Relaxed structures: Mg2Ni3Si

In Mg2Ni3Si, every Ni atom was replaced by Pd or Pt. Each began in the structure of Mg2Ni3Si, and the atoms and the lattice relaxed within its symmetry.

Mg2Ni3Si (R-3m), relaxed in SG4 (VASP):
{"group": "R-3m", "cell": {"a": 4.943, "c": 10.974}, "sites": [["Mg", "6c", 0, 0, 0.3747], ["Ni", "9d", 0, 0.5, 0.5], ["Si", "3a", 0, 0, 0]]}

Mg2Pd3Si (R-3m), relaxed in SG4 (VASP):
{"group": "R-3m", "cell": {"a": 5.39, "c": 11.26}, "sites": [["Mg", "6c", 0, 0, 0.373], ["Pd", "9d", 0, 0.5, 0.5], ["Si", "3a", 0, 0, 0]]}

Mg2Pt3Si (R-3m), relaxed in SG4 (VASP):
{"group": "R-3m", "cell": {"a": 5.394, "c": 11.314}, "sites": [["Mg", "6c", 0, 0, 0.3741], ["Pt", "9d", 0, 0.5, 0.5], ["Si", "3a", 0, 0, 0]]}

Mg2Pt3Si (R-3m), held on the lattice of Mg2Ni3Si, relaxed in SG4 (VASP):
{"group": "R-3m", "cell": {"a": 4.943, "c": 10.974}, "sites": [["Mg", "6c", 0, 0, 0.3767], ["Pt", "9d", 0, 0.5, 0.5], ["Si", "3a", 0, 0, 0]]}
